Relaxed structures: WPd2Ag

Biaxial strain was applied to WPd2Ag in the (001) plane. Positive strain is tensile. The atoms and the rest of the lattice relaxed, so that the only stress is the imposed one.

WPd2Ag (P4/mmm), relaxed in rMS-RPBEl (VASP):
{"group": "P4/mmm", "cell": {"a": 2.794, "c": 7.927}, "sites": [["Ag", "1b", 0, 0, 0.5], ["Pd", "2h", 0.5, 0.5, 0.2358], ["W", "1a", 0, 0, 0]]}

WPd2Ag (P4/mmm), -0.75% biaxial strain in the (001) plane, relaxed in r2SCAN (our DFT code):
{"group": "P4/mmm", "cell": {"a": 2.776, "c": 8.016}, "sites": [["Ag", "1b", 0, 0, 0.5], ["Pd", "2h", 0.5, 0.5, 0.2364], ["W", "1a", 0, 0, 0]]}

WPd2Ag (P4/mmm), -0.75% biaxial strain in the (001) plane, relaxed in PBEsol (our DFT code):
{"group": "P4/mmm", "cell": {"a": 2.761, "c": 7.924}, "sites": [["Ag", "1b", 0, 0, 0.5], ["Pd", "2h", 0.5, 0.5, 0.2377], ["W", "1a", 0, 0, 0]]}

WPd2Ag (P4/mmm), -0.75% biaxial strain in the (001) plane, relaxed in rMS-RPBEl (VASP):
{"group": "P4/mmm", "cell": {"a": 2.773, "c": 7.993}, "sites": [["Ag", "1b", 0, 0, 0.5], ["Pd", "2h", 0.5, 0.5, 0.2359], ["W", "1a", 0, 0, 0]]}

WPd2Ag (P4/mmm), -0.75% biaxial strain in the (001) plane, relaxed in HSE06 (our DFT code):
{"group": "P4/mmm", "cell": {"a": 2.778, "c": 7.989}, "sites": [["Ag", "1b", 0, 0, 0.5], ["Pd", "2h", 0.5, 0.5, 0.2349], ["W", "1a", 0, 0, 0]]}

WPd2Ag (P4/mmm), +0.75% biaxial strain in the (001) plane, relaxed in r2SCAN (our DFT code):
{"group": "P4/mmm", "cell": {"a": 2.818, "c": 7.883}, "sites": [["Ag", "1b", 0, 0, 0.5], ["Pd", "2h", 0.5, 0.5, 0.2365], ["W", "1a", 0, 0, 0]]}

WPd2Ag (P4/mmm), +0.75% biaxial strain in the (001) plane, relaxed in PBEsol (our DFT code):
{"group": "P4/mmm", "cell": {"a": 2.803, "c": 7.794}, "sites": [["Ag", "1b", 0, 0, 0.5], ["Pd", "2h", 0.5, 0.5, 0.2378], ["W", "1a", 0, 0, 0]]}

WPd2Ag (P4/mmm), +0.75% biaxial strain in the (001) plane, relaxed in rMS-RPBEl (VASP):
{"group": "P4/mmm", "cell": {"a": 2.815, "c": 7.864}, "sites": [["Ag", "1b", 0, 0, 0.5], ["Pd", "2h", 0.5, 0.5, 0.2359], ["W", "1a", 0, 0, 0]]}

WPd2Ag (P4/mmm), +0.75% biaxial strain in the (001) plane, relaxed in HSE06 (our DFT code):
{"group": "P4/mmm", "cell": {"a": 2.82, "c": 7.866}, "sites": [["Ag", "1b", 0, 0, 0.5], ["Pd", "2h", 0.5, 0.5, 0.2351], ["W", "1a", 0, 0, 0]]}

WPd2Ag (P4/mmm), +1.5% biaxial strain in the (001) plane, relaxed in r2SCAN (our DFT code):
{"group": "P4/mmm", "cell": {"a": 2.839, "c": 7.819}, "sites": [["Ag", "1b", 0, 0, 0.5], ["Pd", "2h", 0.5, 0.5, 0.2366], ["W", "1a", 0, 0, 0]]}

WPd2Ag (P4/mmm), +1.5% biaxial strain in the (001) plane, relaxed in PBEsol (our DFT code):
{"group": "P4/mmm", "cell": {"a": 2.824, "c": 7.73}, "sites": [["Ag", "1b", 0, 0, 0.5], ["Pd", "2h", 0.5, 0.5, 0.2379], ["W", "1a", 0, 0, 0]]}

WPd2Ag (P4/mmm), +1.5% biaxial strain in the (001) plane, relaxed in rMS-RPBEl (VASP):
{"group": "P4/mmm", "cell": {"a": 2.836, "c": 7.803}, "sites": [["Ag", "1b", 0, 0, 0.5], ["Pd", "2h", 0.5, 0.5, 0.236], ["W", "1a", 0, 0, 0]]}

WPd2Ag (P4/mmm), +1.5% biaxial strain in the (001) plane, relaxed in HSE06 (our DFT code):
{"group": "P4/mmm", "cell": {"a": 2.841, "c": 7.809}, "sites": [["Ag", "1b", 0, 0, 0.5], ["Pd", "2h", 0.5, 0.5, 0.2353], ["W", "1a", 0, 0, 0]]}

WPd2Ag (P4/mmm), +1.5% biaxial strain in the (001) plane, other dimensions held, relaxed in r2SCAN (our DFT code):
{"group": "P4/mmm", "cell": {"a": 2.839, "c": 7.946}, "sites": [["Ag", "1b", 0, 0, 0.5], ["Pd", "2h", 0.5, 0.5, 0.2346], ["W", "1a", 0, 0, 0]]}

WPd2Ag (P4/mmm), +1.5% biaxial strain in the (001) plane, other dimensions held, relaxed in PBEsol (our DFT code):
{"group": "P4/mmm", "cell": {"a": 2.824, "c": 7.857}, "sites": [["Ag", "1b", 0, 0, 0.5], ["Pd", "2h", 0.5, 0.5, 0.2361], ["W", "1a", 0, 0, 0]]}

WPd2Ag (P4/mmm), +1.5% biaxial strain in the (001) plane, other dimensions held, relaxed in rMS-RPBEl (VASP):
{"group": "P4/mmm", "cell": {"a": 2.836, "c": 7.927}, "sites": [["Ag", "1b", 0, 0, 0.5], ["Pd", "2h", 0.5, 0.5, 0.2341], ["W", "1a", 0, 0, 0]]}

WPd2Ag (P4/mmm), +1.5% biaxial strain in the (001) plane, other dimensions held, relaxed in HSE06 (our DFT code):
{"group": "P4/mmm", "cell": {"a": 2.841, "c": 7.924}, "sites": [["Ag", "1b", 0, 0, 0.5], ["Pd", "2h", 0.5, 0.5, 0.2333], ["W", "1a", 0, 0, 0]]}
